Computed properties of TiPt2S3Se3 (P3m1)

This crystal was built from SnPt2S3Se3 (P3m1; itself made from PtSe2 by substitution) by replacing Sn by Ti.

VASP relaxed the cell in rev-vdW-DF2, with PBE PAW potentials (S, Ti_sv, Se, Pt), a 500 eV cutoff, Gaussian smearing of 0.1 eV.

Computing times, on virtual CPUs of a shared Intel Xeon server
Method | k-points | One run
rev-vdW-DF2 (VASP) | 10×10×2 | 2.5 min on 2 CPUs
HSE03 (VASP) | 6×6×1 | 6.1 min on 8 CPUs
One run is the wall time to compute the 9-atom cell from scratch, at fixed geometry with those k-points, plus any analysis of its bands, orbitals and charges, which differs between methods.

The formation energy's elemental references include the S8 molecule. The density of states is a broadened average over interpolated bands, and can be 20% or more from the value at the Fermi level itself.

Property | rev-vdW-DF2
Formation energy (eV/atom) | −0.675
Volume per atom (Å³) | 19.97
Density of states at E_F (states/eV per atom) | 0.18

It has no band gap in rev-vdW-DF2, and the states at the Fermi level are mainly Ti d and Se p.

data_TiPt2S3Se3
_symmetry_space_group_name_H-M 'P3m1'
_symmetry_Int_Tables_number 156
_cell_length_a 3.595
_cell_length_b 3.595
_cell_length_c 16.054
_cell_angle_alpha 90
_cell_angle_beta 90
_cell_angle_gamma 120
loop_
_atom_site_label
_atom_site_fract_x
_atom_site_fract_y
_atom_site_fract_z
S1 0.3333 0.6667 0.9264
S2 0.6667 0.3333 0.4043
S3 0.3333 0.6667 0.2524
Se1 0.6667 0.3333 0.7598
Se2 0.3333 0.6667 0.5705
Se3 0.6667 0.3333 0.0894
Ti1 0 0 0.6653
Pt1 0 0 0.0037
Pt2 0 0 0.3281